Relaxed structures: Mn4AuSiC2

One point defect at a time was put into Mn4AuSiC2: Si-on-Mn antisite (site 1 of 2); Si-on-Au antisite. The perfect cell has 32 atoms. Its lattice was held, and the atoms relaxed.

Mn4AuSiC2 (P-6m2), spin-polarized, relaxed in r2SCAN:
{"group": "P-6m2", "cell": {"a": 2.907, "c": 12.419}, "sites": [["Au", "1a", 0, 0, 0], ["C", "2h", "1/3", "2/3", 0.2615], ["Mn", "2g", 0, 0, 0.3517], ["Mn", "2i", "2/3", "1/3", 0.1785], ["Si", "1f", "2/3", "1/3", 0.5]]}

Mn4AuSiC2 (P-6m2), spin-polarized, relaxed in PBEsol:
{"group": "P-6m2", "cell": {"a": 2.865, "c": 12.134}, "sites": [["Au", "1a", 0, 0, 0], ["C", "2i", "2/3", "1/3", 0.2633], ["Mn", "2g", 0, 0, 0.3521], ["Mn", "2h", "1/3", "2/3", 0.1822], ["Si", "1d", "1/3", "2/3", 0.5]]}

Mn4AuSiC2 (P-6m2), spin-polarized, relaxed in r2SCAN+rVV10:
{"group": "P-6m2", "cell": {"a": 2.899, "c": 12.366}, "sites": [["Au", "1a", 0, 0, 0], ["C", "2i", "2/3", "1/3", 0.2612], ["Mn", "2g", 0, 0, 0.3516], ["Mn", "2h", "1/3", "2/3", 0.1779], ["Si", "1d", "1/3", "2/3", 0.5]]}

A neutral Si-on-Mn antisite (site 1 of 2) in Mn4AuSiC2 (P-6m2), 32-atom cell, spin-polarized, relaxed in r2SCAN:
{"group": "P3m1", "cell": {"a": 5.815, "c": 12.419}, "sites": [["Au", "1a", 0, 0, 0.9998], ["Au", "3d", 0.5007, 0.0015, 0.9983], ["C", "1b", "1/3", "2/3", 0.2625], ["C", "1b", "1/3", "2/3", 0.7405], ["C", "3d", 0.3272, 0.1636, 0.2617], ["C", "3d", 0.3335, 0.1668, 0.7397], ["Mn", "1a", 0, 0, 0.653], ["Mn", "1c", "2/3", "1/3", 0.1768], ["Mn", "1c", "2/3", "1/3", 0.822], ["Mn", "3d", 0.0016, 0.5008, 0.3543], ["Mn", "3d", 0.0016, 0.5008, 0.6511], ["Mn", "3d", 0.1666, 0.3332, 0.8227], ["Mn", "3d", 0.1707, 0.3413, 0.1726], ["Si", "1a", 0, 0, 0.3357], ["Si", "1c", "2/3", "1/3", 0.5005], ["Si", "3d", 0.1586, 0.3171, 0.5026]]}

A neutral Si-on-Mn antisite (site 1 of 2) in Mn4AuSiC2 (P-6m2), 32-atom cell, spin-polarized, relaxed in PBEsol:
{"group": "P3m1", "cell": {"a": 5.731, "c": 12.134}, "sites": [["Au", "1a", 0, 0, 0], ["Au", "3d", 0.5003, 0.0006, 0.0005], ["C", "1b", "1/3", "2/3", 0.2621], ["C", "1b", "1/3", "2/3", 0.7383], ["C", "3d", 0.333, 0.1665, 0.7367], ["C", "3d", 0.3344, 0.1672, 0.2618], ["Mn", "1a", 0, 0, 0.6467], ["Mn", "1c", "2/3", "1/3", 0.1857], ["Mn", "1c", "2/3", "1/3", 0.8189], ["Mn", "3d", 0.0001, 0.5, 0.6505], ["Mn", "3d", 0.0051, 0.5026, 0.3521], ["Mn", "3d", 0.1657, 0.3314, 0.8184], ["Mn", "3d", 0.1676, 0.3352, 0.1819], ["Si", "1a", 0, 0, 0.3433], ["Si", "1c", "2/3", "1/3", 0.497], ["Si", "3d", 0.1674, 0.3348, 0.5008]]}

A neutral Si-on-Au antisite in Mn4AuSiC2 (P-6m2), 32-atom cell, spin-polarized, relaxed in r2SCAN:
{"group": "P-6m2", "cell": {"a": 5.815, "c": 12.419}, "sites": [["Au", "3j", 0.5009, 0.0018, 0], ["C", "2h", "1/3", "2/3", 0.2576], ["C", "6n", 0.3325, 0.1662, 0.2608], ["Mn", "2g", 0, 0, 0.3515], ["Mn", "2i", "2/3", "1/3", 0.1786], ["Mn", "6n", 0.002, 0.501, 0.3501], ["Mn", "6n", 0.1648, 0.3295, 0.1758], ["Si", "1a", 0, 0, 0], ["Si", "1f", "2/3", "1/3", 0.5], ["Si", "3k", 0.1681, 0.3362, 0.5]]}

A neutral Si-on-Au antisite in Mn4AuSiC2 (P-6m2), 32-atom cell, spin-polarized, relaxed in PBEsol:
{"group": "P-6m2", "cell": {"a": 5.731, "c": 12.134}, "sites": [["Au", "3j", 0.5005, 0.0011, 0], ["C", "2h", "1/3", "2/3", 0.2575], ["C", "6n", 0.3317, 0.1658, 0.2623], ["Mn", "2g", 0, 0, 0.3533], ["Mn", "2i", "2/3", "1/3", 0.1823], ["Mn", "6n", 0.002, 0.501, 0.3497], ["Mn", "6n", 0.1634, 0.3268, 0.1789], ["Si", "1a", 0, 0, 0], ["Si", "1f", "2/3", "1/3", 0.5], ["Si", "3k", 0.1697, 0.3394, 0.5]]}

A neutral Si-on-Au antisite in Mn4AuSiC2 (P-6m2), 32-atom cell, spin-polarized, relaxed in r2SCAN+rVV10:
{"group": "P-6m2", "cell": {"a": 5.798, "c": 12.366}, "sites": [["Au", "3j", 0.5009, 0.0019, 0], ["C", "2h", "1/3", "2/3", 0.2573], ["C", "6n", 0.3324, 0.1662, 0.2606], ["Mn", "2g", 0, 0, 0.3516], ["Mn", "2i", "2/3", "1/3", 0.1782], ["Mn", "6n", 0.0019, 0.501, 0.3501], ["Mn", "6n", 0.1647, 0.3294, 0.1754], ["Si", "1a", 0, 0, 0], ["Si", "1f", "2/3", "1/3", 0.5], ["Si", "3k", 0.1682, 0.3364, 0.5]]}
